Relaxed structures: Hf5Te4

In Hf5Te4, one Hf atom in 15 (13-fold site) was replaced by Li or Ir. All runs used one cell of 27 atoms, in which the atoms and the lattice relaxed.

Hf5Te4 (I4/m), relaxed in PBEsol:
{"group": "I4/m", "cell": {"a": 10.618, "c": 3.726}, "sites": [["Hf", "2a", 0, 0, 0], ["Hf", "8h", 0.1323, 0.1898, 0.5], ["Te", "8h", 0.051, 0.7131, 0]]}

Li substituting for Hf (13-fold site) in Hf5Te4 (I4/m), 1 in 15, relaxed in PBEsol:
27
Lattice="5.3347 5.2863 5.6392 -5.3131 5.2649 5.6392 5.3131 -5.2649 5.6392" pbc="T T T"
Hf 0.007 0.001 0.049
Te 3.021 0.578 3.759
Te -0.575 3.034 3.759
Te 4.783 -2.218 5.635
Hf 2.035 -1.415 5.61
Hf 1.348 2.003 5.642
Te 2.383 4.689 5.627
Hf 6.661 -3.262 7.517
Hf 0.007 0.001 7.469
Te 3.028 0.543 7.504
Te -0.531 3.046 7.523
Hf -3.278 3.85 7.548
Hf 3.304 6.69 7.497
Hf 3.934 3.275 7.625
Hf 1.994 -1.388 9.399
Hf 8.675 1.41 9.399
Hf 1.396 1.985 9.399
Te 5.903 2.202 9.399
Te 2.25 4.772 9.399
Hf 5.316 5.285 9.399
Li -1.351 8.552 9.399
Hf 3.934 3.275 11.172
Te 3.028 0.543 11.294
Hf 3.304 6.69 11.3
Te 0.54 7.579 11.293
Te 5.853 2.314 13.143
Te 2.383 4.689 13.17

Li substituting for Hf (13-fold site) in Hf5Te4 (I4/m), 1 in 15, relaxed in r2SCAN:
27
Lattice="5.4213 5.3274 5.745 -5.3859 5.2922 5.745 5.3859 -5.2922 5.745" pbc="T T T"
Hf 0.01 0.005 0.062
Te 2.996 0.62 3.83
Te -0.604 3.03 3.83
Te 4.83 -2.248 5.728
Hf 2.07 -1.416 5.707
Te 2.477 4.686 5.735
Hf 1.322 2.018 5.765
Hf 6.708 -3.275 7.64
Hf 0.01 0.005 7.598
Te 3.033 0.569 7.643
Hf 3.363 6.741 7.628
Te -0.556 3.044 7.677
Hf -3.316 3.876 7.698
Hf 4.016 3.297 7.783
Hf 2.023 -1.385 9.575
Hf 8.809 1.414 9.575
Hf 1.403 2 9.575
Te 6.015 2.247 9.575
Te 2.327 4.801 9.575
Hf 5.391 5.323 9.575
Li -1.301 8.591 9.575
Hf 4.016 3.297 11.367
Te 3.033 0.569 11.507
Hf 3.363 6.741 11.522
Te 0.588 7.656 11.519
Te 5.973 2.364 13.376
Te 2.477 4.686 13.415

Ir substituting for Hf (13-fold site) in Hf5Te4 (I4/m), 1 in 15, relaxed in PBEsol:
27
Lattice="5.2153 5.3703 5.6284 -5.2052 5.3579 5.6284 5.2052 -5.3579 5.6284" pbc="T T T"
Hf 0.011 0.019 0.095
Te 3.027 0.387 3.752
Te -0.559 3.046 3.752
Hf 1.468 2.038 5.523
Te 2.222 4.785 5.641
Te 4.694 -2.368 5.689
Hf 1.979 -1.483 5.704
Hf 0.011 0.019 7.41
Te -0.511 2.99 7.444
Hf -3.226 3.875 7.428
Te 2.999 0.545 7.508
Hf 6.673 -3.32 7.61
Hf 3.805 3.348 7.607
Hf 3.151 6.769 7.555
Hf 1.891 -1.39 9.381
Hf 8.5 1.368 9.381
Hf 1.404 2.032 9.381
Te 5.802 2.283 9.381
Te 2.102 4.819 9.381
Hf 5.204 5.352 9.381
Hf 3.805 3.348 11.154
Hf 3.152 6.769 11.206
Te 0.418 7.664 11.248
Te 2.999 0.545 11.253
Te 5.623 2.306 13.142
Te 2.222 4.785 13.12
Ir 4.14 3.926 15.009
